Relaxed structures: MgHfZn2

In MgHfZn2, one Mg atom in 8 was replaced by Li, Cu or Cd. All runs used one cell of 32 atoms, in which the atoms and the lattice relaxed.

Li substituting for Mg in MgHfZn2 (Fm-3m), 1 in 8, relaxed in r2SCAN:
{"group": "Fm-3m", "cell": {"a": 12.953}, "sites": [["Hf", "8c", 0.25, 0.25, 0.25], ["Hf", "24e", 0, 0, 0.2508], ["Li", "4a", 0, 0, 0], ["Mg", "4b", 0, 0, 0.5], ["Mg", "24d", 0, 0.25, 0.25], ["Zn", "32f", 0.122, 0.122, 0.122], ["Zn", "32f", 0.1253, 0.1253, 0.3747]]}

Li substituting for Mg in MgHfZn2 (Fm-3m), 1 in 8, relaxed in PBEsol:
{"group": "Fm-3m", "cell": {"a": 12.886}, "sites": [["Hf", "8c", 0.25, 0.25, 0.25], ["Hf", "24e", 0, 0, 0.2511], ["Li", "4a", 0, 0, 0], ["Mg", "4b", 0, 0, 0.5], ["Mg", "24d", 0, 0.25, 0.25], ["Zn", "32f", 0.1217, 0.1217, 0.1217], ["Zn", "32f", 0.1254, 0.1254, 0.3746]]}

Li substituting for Mg in MgHfZn2 (Fm-3m), 1 in 8, relaxed in r2SCAN+SOC:
{"group": "Fm-3m", "cell": {"a": 12.948}, "sites": [["Hf", "8c", 0.25, 0.25, 0.25], ["Hf", "24e", 0, 0, 0.2507], ["Li", "4a", 0, 0, 0], ["Mg", "4b", 0, 0, 0.5], ["Mg", "24d", 0, 0.25, 0.25], ["Zn", "32f", 0.122, 0.122, 0.122], ["Zn", "32f", 0.1253, 0.1253, 0.3747]]}

Li substituting for Mg in MgHfZn2 (Fm-3m), 1 in 8, relaxed in HSE06:
{"group": "Fm-3m", "cell": {"a": 13.063}, "sites": [["Hf", "8c", 0.25, 0.25, 0.25], ["Hf", "24e", 0, 0, 0.2511], ["Li", "4a", 0, 0, 0], ["Mg", "4b", 0, 0, 0.5], ["Mg", "24d", 0, 0.25, 0.25], ["Zn", "32f", 0.1219, 0.1219, 0.1219], ["Zn", "32f", 0.1253, 0.1253, 0.3747]]}

Cu substituting for Mg in MgHfZn2 (Fm-3m), 1 in 8, relaxed in r2SCAN:
{"group": "Fm-3m", "cell": {"a": 12.918}, "sites": [["Cu", "4a", 0, 0, 0], ["Hf", "8c", 0.25, 0.25, 0.25], ["Hf", "24e", 0, 0, 0.2498], ["Mg", "4b", 0, 0, 0.5], ["Mg", "24d", 0, 0.25, 0.25], ["Zn", "32f", 0.121, 0.121, 0.121], ["Zn", "32f", 0.1246, 0.1246, 0.3754]]}

Cu substituting for Mg in MgHfZn2 (Fm-3m), 1 in 8, relaxed in PBEsol:
{"group": "Fm-3m", "cell": {"a": 12.852}, "sites": [["Cu", "4a", 0, 0, 0], ["Hf", "8c", 0.25, 0.25, 0.25], ["Hf", "24e", 0, 0, 0.2497], ["Mg", "4b", 0, 0, 0.5], ["Mg", "24d", 0, 0.25, 0.25], ["Zn", "32f", 0.121, 0.121, 0.121], ["Zn", "32f", 0.1246, 0.1246, 0.3754]]}

Cu substituting for Mg in MgHfZn2 (Fm-3m), 1 in 8, relaxed in r2SCAN+SOC:
{"group": "Fm-3m", "cell": {"a": 12.913}, "sites": [["Cu", "4a", 0, 0, 0], ["Hf", "8c", 0.25, 0.25, 0.25], ["Hf", "24e", 0, 0, 0.2499], ["Mg", "4b", 0, 0, 0.5], ["Mg", "24d", 0, 0.25, 0.25], ["Zn", "32f", 0.1209, 0.1209, 0.1209], ["Zn", "32f", 0.1246, 0.1246, 0.3754]]}

Cu substituting for Mg in MgHfZn2 (Fm-3m), 1 in 8, relaxed in HSE06:
{"group": "Fm-3m", "cell": {"a": 13.033}, "sites": [["Cu", "4a", 0, 0, 0], ["Hf", "8c", 0.25, 0.25, 0.25], ["Hf", "24e", 0, 0, 0.25], ["Mg", "4b", 0, 0, 0.5], ["Mg", "24d", 0, 0.25, 0.25], ["Zn", "32f", 0.1213, 0.1213, 0.1213], ["Zn", "32f", 0.1247, 0.1247, 0.3753]]}

Cd substituting for Mg in MgHfZn2 (Fm-3m), 1 in 8, relaxed in r2SCAN:
{"group": "Fm-3m", "cell": {"a": 12.995}, "sites": [["Cd", "4a", 0, 0, 0], ["Hf", "8c", 0.25, 0.25, 0.25], ["Hf", "24e", 0, 0, 0.249], ["Mg", "4b", 0, 0, 0.5], ["Mg", "24d", 0, 0.25, 0.25], ["Zn", "32f", 0.1243, 0.1243, 0.3757], ["Zn", "32f", 0.126, 0.126, 0.126]]}

Cd substituting for Mg in MgHfZn2 (Fm-3m), 1 in 8, relaxed in PBEsol:
{"group": "Fm-3m", "cell": {"a": 12.927}, "sites": [["Cd", "4a", 0, 0, 0], ["Hf", "8c", 0.25, 0.25, 0.25], ["Hf", "24e", 0, 0, 0.2489], ["Mg", "4b", 0, 0, 0.5], ["Mg", "24d", 0, 0.25, 0.25], ["Zn", "32f", 0.1243, 0.1243, 0.3757], ["Zn", "32f", 0.1259, 0.1259, 0.1259]]}

Cd substituting for Mg in MgHfZn2 (Fm-3m), 1 in 8, relaxed in r2SCAN+SOC:
{"group": "Fm-3m", "cell": {"a": 12.99}, "sites": [["Cd", "4a", 0, 0, 0], ["Hf", "8c", 0.25, 0.25, 0.25], ["Hf", "24e", 0, 0, 0.2489], ["Mg", "4b", 0, 0, 0.5], ["Mg", "24d", 0, 0.25, 0.25], ["Zn", "32f", 0.1243, 0.1243, 0.3757], ["Zn", "32f", 0.126, 0.126, 0.126]]}

Cd substituting for Mg in MgHfZn2 (Fm-3m), 1 in 8, relaxed in HSE06:
{"group": "Fm-3m", "cell": {"a": 13.107}, "sites": [["Cd", "4a", 0, 0, 0], ["Hf", "8c", 0.25, 0.25, 0.25], ["Hf", "24e", 0, 0, 0.2491], ["Mg", "4b", 0, 0, 0.5], ["Mg", "24d", 0, 0.25, 0.25], ["Zn", "32f", 0.1244, 0.1244, 0.3756], ["Zn", "32f", 0.126, 0.126, 0.126]]}
